Crystal record: Rh2PtIn (I4/mmm)

The starting structure is a calculated one from the Alexandria database (agm003180434).

The geometry is from r2SCAN (our DFT code, 500 eV cutoff) under symmetry constraints. Values from PBEsol (our DFT code) follow a separate relaxation.

Computing times, on virtual CPUs of a shared AMD EPYC server
Method | k-points | One run
r2SCAN (our DFT code) | 13×13×13 | 49 s on 1 CPU
PBEsol (our DFT code) | 13×13×13 | 35 s on 1 CPU
SCAN (VASP) | 13×13×13 | not given
HSE06 (our DFT code) | 11×11×11 | 37 s on 8 CPUs
HISS+SOC (our DFT code) | 11×11×11 | 2.3 min on 16 CPUs
PBEsol+DMFT (w2dynamics) | 16×16×16 | not given
One run is the wall time to compute the 4-atom cell from scratch, at fixed geometry with those k-points, plus any analysis of its bands, orbitals and charges, which differs between methods. DMFT's k-points and times are for primitive cells, which can have fewer atoms, and one run covers its bands and all the iterations of its loop.

The plasma energy is the unscreened one, from the bands' slopes on the Fermi surface, which was sampled on a fine grid of its own, and not on the k-mesh. It is not the plasmon's energy, which is shifted by transitions between bands. Among metals that have been measured, Drude fits to optical data mostly come within 10% of such values for simple and noble metals. They are up to about 40% lower for transition metals and their compounds, and lower still for strongly correlated ones. The mean over directions is a root mean square. Spin-orbit coupling can matter with Pt: in tests on metals with 5d elements, it lowered the plasma energy by 5% typically and 17% at most. The resistivity is only the part that phonons cause in a perfect, ordered crystal, by the Boltzmann equation with harmonic phonons and no thermal expansion. In tests, half of 74 compounds measured 1.1 to 2 times r2SCAN's value, or 1.2 to 2.1 times PBEsol's, in part from their defects. A quarter measured more, carbides often several times as much, and a few about a third less than was computed. Spin-orbit coupling is left out, and can matter with Pt: in tests with Ta, W, Re, Ir and Pt, leaving it out put the resistivity 4 to 36% low. With a mean free path under about 3 nm a real metal's resistivity begins to saturate. That is left out, and may be why PBEsol puts titanium's and vanadium's about 25% high. Vanadium's is 60% high in r2SCAN, which makes its coupling too strong. The mean over directions is the inverse of the mean conductivity, and is near a polycrystal's value.

{"space_group": "I4/mmm (No. 139)", "abc_angstrom": [4.031, 4.031, 7.622], "angles": [90, 90, 90], "sites": [["Rh", "4d", 0, 0.5, 0.25], ["In", "2b", 0, 0, 0.5], ["Pt", "2a", 0, 0, 0]]}

At 0 K, r2SCAN finds no imaginary vibration in a supercell of 500 atoms.

Method | Formation energy (eV/atom) | Volume per atom (Å³) | Resistivity from phonons at 300 K (mean over directions), in μΩ cm | Drude plasma energy (mean over directions), in eV
r2SCAN | −0.254 | 15.48 | 58.7 | 3.91
PBEsol | −0.202 | 15.23 | 48.2 | 3.81

It has no band gap in r2SCAN, and the states at the Fermi level are mainly Rh d and Pt d. It has none in HSE06 or HISS+SOC either. Dynamical mean-field theory (PBEsol+DMFT in w2dynamics; U = 4.5 eV and J = 0.67 eV on Rh d) describes the paramagnet at 600 K. Such results depend on U and J. The paramagnet is a Fermi liquid. It has a mass enhancement of 1.2 and no large unscreened d moment.